Computed properties of AgAuTe2 (C2/m)

AgAuTe2 was derived from AgAuS2 (C2/m) by replacing S by Te.

Structure relaxed by r2SCAN in our DFT code. Also run on that structure: the hybrid HSE06 (VASP). Relaxed separately: PBEsol (our DFT code) and the hybrid HISS (our DFT code).

Computing times, on virtual CPUs of a shared AMD EPYC server
Method | k-points | One run
r2SCAN (our DFT code) | 11×11×6 | 1.9 min on 1 CPU
PBEsol (our DFT code) | 11×11×6 | 69 s on 1 CPU
r2SCAN+SOC (our DFT code) | 11×11×6 | 3.3 min on 2 CPUs
HSE06 (VASP) | 10×10×6 | not given
HISS (our DFT code) | 9×9×5 | 1.8 min on 6 CPUs
One run is the wall time to compute the 4-atom cell from scratch, at fixed geometry with those k-points, plus any analysis of its bands, orbitals and charges, which differs between methods. HSE06 (VASP) takes its exact exchange from every second k-point along each axis.

The Fermi velocity is from interpolated bands, which at times puts it 10 to 20% too low. HSE06 tends to make a metal's bands too wide and its moments too large, so a GGA is often nearer to measurement. HISS tends to make a metal's bands too wide and its moments too large, so a GGA is often nearer to measurement. HISS is a doubly range-separated hybrid on PBE, with exact exchange only at middle range. The density of states is a broadened average over interpolated bands, and can be 20% or more from the value at the Fermi level itself.

{"space_group": "C2/m (No. 12)", "abc_angstrom": [8.322, 4.045, 7.132], "angles": [90, 113.88, 90], "sites": [["Te", "4i", 0.1747, 0, 0.7492], ["Ag", "2a", 0, 0, 0], ["Au", "2d", 0, 0.5, 0.5]]}

Property | Method and value
Formation energy (eV/atom) | r2SCAN gives −0.098, PBEsol gives −0.043
Volume per atom (Å³) | r2SCAN gives 27.44, PBEsol gives 25.39, HISS gives 28.61
Bulk modulus (GPa) | PBEsol gives 41
Density of states at E_F (states/eV per atom) | r2SCAN gives 0.23, HSE06 gives 0.16, PBEsol gives 0.29, HISS gives 0.10
Shear modulus (GPa) | PBEsol gives 13
Debye temperature from elasticity (K) | PBEsol gives 136
Highest phonon at Γ (cm⁻¹) | r2SCAN gives 170, PBEsol gives 178, HISS gives 185
Mean Fermi velocity (10⁵ m/s) | r2SCAN gives 5.3, HSE06 gives 6.0, PBEsol gives 6.2

It has no band gap in r2SCAN. It has none in HSE06 or HISS either. Local-orbital vdW-DF in the program SIESTA disagrees on the volume per atom, giving 30.94 Å³. The hybrid HSE06 in our DFT code has no result, as it relaxes the parent to another structure. The machine-learned potential PET-OMat-S has no result, as it relaxes the parent to another structure.

At 0 K, r2SCAN finds no imaginary vibration at the zone centre.